Relaxed structures: GeSiS4

In GeSiS4, one Si atom in 5 was replaced by B, Ga or Bi. All runs used one cell of 30 atoms, in which the atoms and the lattice relaxed.

B substituting for Si in GeSiS4 (I-4), 1 in 5, spin-polarized, relaxed in PBE (GPAW):
{"group": "I-4", "cell": {"a": 12.613, "c": 8.922}, "sites": [["B", "2c", 0, 0.5, 0.25], ["Ge", "2b", 0, 0, 0.5], ["Ge", "8g", 0.0954, 0.3055, 0.0078], ["S", "8g", 0.0386, 0.1493, 0.6291], ["S", "8g", 0.0416, 0.6229, 0.365], ["S", "8g", 0.0528, 0.662, 0.8716], ["S", "8g", 0.0607, 0.1543, 0.1362], ["S", "8g", 0.235, 0.746, 0.6193], ["Si", "8g", 0.1008, 0.7998, 0.7473]]}

Ga substituting for Si in GeSiS4 (I-4), 1 in 5, spin-polarized, relaxed in PBE (GPAW):
{"group": "I-4", "cell": {"a": 12.706, "c": 9.078}, "sites": [["Ga", "2c", 0, 0.5, 0.25], ["Ge", "2b", 0, 0, 0.5], ["Ge", "8g", 0.1036, 0.299, 0.9945], ["S", "8g", 0.0342, 0.1483, 0.6296], ["S", "8g", 0.0469, 0.6641, 0.8695], ["S", "8g", 0.0559, 0.6456, 0.3818], ["S", "8g", 0.0633, 0.1516, 0.1243], ["S", "8g", 0.2414, 0.7495, 0.6388], ["Si", "8g", 0.1019, 0.8009, 0.7527]]}

Bi substituting for Si in GeSiS4 (I-4), 1 in 5, spin-polarized, relaxed in PBE (GPAW):
{"group": "I-4", "cell": {"a": 12.989, "c": 9.134}, "sites": [["Bi", "2c", 0, 0.5, 0.25], ["Ge", "2b", 0, 0, 0.5], ["Ge", "8g", 0.1096, 0.2932, 0.9825], ["S", "8g", 0.0282, 0.146, 0.6299], ["S", "8g", 0.0405, 0.6681, 0.8668], ["S", "8g", 0.0643, 0.658, 0.4014], ["S", "8g", 0.0681, 0.1512, 0.1152], ["S", "8g", 0.2426, 0.7504, 0.6546], ["Si", "8g", 0.1023, 0.8017, 0.757]]}
